Trigonal CdHg3Se2Te2 from first principles

The starting structure is that of HgTe (F-43m), with 1/4 of the Hg replaced by Cd and 1/2 of the Te replaced by Se in one ordered arrangement.

How was it computed?
Our DFT code relaxed the cell in r2SCAN, with our DFT code's soft PAW datasets, plane waves to 500 eV, Gaussian smearing of 0.02 eV. A copy was also relaxed with PBEsol (our DFT code) and the machine-learned potential MACE-MPA-0.

Computing times, on virtual CPUs of a shared AMD EPYC server
Method | k-points | One run
r2SCAN (our DFT code) | 6×6×6 | 2.3 min on 1 CPU
r2SCAN (VASP) | 6×6×6 | not given
PBEsol (our DFT code) | 6×6×6 | 40 s on 2 CPUs
r2SCAN+SOC (our DFT code) | 6×6×6 | 3 min on 2 CPUs
HSE06 (our DFT code) | 4×4×4 | 1.9 min on 4 CPUs
MACE-MPA-0 | n/a | under 1 s on 1 CPU
One run is the wall time to compute the 8-atom cell from scratch, at fixed geometry with those k-points, plus any analysis of its bands, orbitals and charges, which differs between methods. Semilocal runs correct the energies, forces and stresses of HSE06 (our DFT code) for a coarse k-mesh, and a single run's time leaves them out.

Where are the atoms?
Trigonal, R3m (No. 160, hexagonal axes), with a = 4.507 Å, c = 44.086 Å
Se 3a (0, 0, 0.9389), 3a (0, 0, 0.6847)
Cd 3a (0, 0, 0.2552)
Te 3a (0, 0, 0.1904), 3a (0, 0, 0.4357)
Hg 3a (0, 0, 0.0002), 3a (0, 0, 0.4997), 3a (0, 0, 0.7453)

Cd has 3 Se at 2.71 and 1 Te at 2.85 Å.

What does the calculation predict?
Property | r2SCAN | PBEsol | MACE-MPA-0
Formation energy (eV/atom) | −0.325 | −0.241 | −0.287
Volume per atom (Å³) | 32.32 | 31.46 | 33.84
Bulk modulus (GPa) | n/a | 46 | 38
Shear modulus (GPa) | n/a | 14 | 14
Debye temperature from elasticity (K) | n/a | 145 | 146
Highest TO phonon at Γ (cm⁻¹) | n/a | 168 | 155

It has no band gap in r2SCAN. It has none in HSE06 either. The force field Stillinger-Weber disagrees on the highest TO phonon at Γ, giving 240 cm⁻¹.

What is known of its stability?
At 0 K, PBEsol finds no imaginary vibration at the zone centre.